Computed properties of Hf6Nb6Sn3Si (R-3)

This crystal was modelled from Nb3Si (Pm-3n) by making a 2 + 2 superlattice of Nb and Hf (111) planes, then replacing 75% of the Si by Sn in an ordered pattern.

VASP relaxed the cell in r2SCAN, with PBE PAW potentials (Si, Nb_sv, Sn_d, Hf_pv), a 450 eV cutoff, Gaussian smearing of 0.1 eV. That geometry also served for BEEF-vdW (VASP). A copy was also relaxed with PBEsol (VASP) and the machine-learned potential MACE-MPA-0.

Computing times, on virtual CPUs of a shared Intel Xeon server
Method | k-points | One run
r2SCAN (VASP) | 5×5×5 | 2.6 min on 12 CPUs
PBEsol (VASP) | 5×5×5 | 2.9 min on 6 CPUs
BEEF-vdW (VASP) | 5×5×5 | 5.3 min on 4 CPUs
MACE-MPA-0 | n/a | under 1 s on 1 CPU
One run is the wall time to compute the 16-atom cell from scratch, at fixed geometry with those k-points, plus any analysis of its bands, orbitals and charges, which differs between methods.

BEEF-vdW is a GGA with nonlocal correlation for dispersion forces, fitted with surface chemistry in mind. The density of states is a broadened average over interpolated bands, and can be 20% or more from the value at the Fermi level itself.

data_Hf6Nb6Sn3Si
_symmetry_space_group_name_H-M 'R-3'
_symmetry_Int_Tables_number 148
_cell_length_a 7.658
_cell_length_b 7.658
_cell_length_c 18.499
_cell_angle_alpha 90
_cell_angle_beta 90
_cell_angle_gamma 120
loop_
_atom_site_label
_atom_site_fract_x
_atom_site_fract_y
_atom_site_fract_z
Sn1 0 0 0
Si1 0 0 0.5
Sn2 0 0 0.2486
Hf1 0.2546 0.2704 0.1235
Nb1 0.0854 0.4369 0.0434

Formation energy (eV/atom): r2SCAN gives −0.270, PBEsol gives −0.281, MACE-MPA-0 gives −0.261
Volume per atom (Å³): r2SCAN gives 19.57, PBEsol gives 19.08, MACE-MPA-0 gives 19.49
Bulk modulus (GPa): MACE-MPA-0 gives 118
Density of states within 0.4 eV of E_F (states/eV per atom): r2SCAN gives 0.88, PBEsol gives 0.98, BEEF-vdW gives 0.98

It has no band gap in r2SCAN, and the states at the Fermi level are mainly Nb d and Hf d.

At 0 K, MACE-MPA-0 finds no imaginary vibration at the zone centre. Its r2SCAN energy of mixing from Hf3Nb3Si2 and Hf3Nb3Sn2 in the R-3 structure is −6 meV/atom.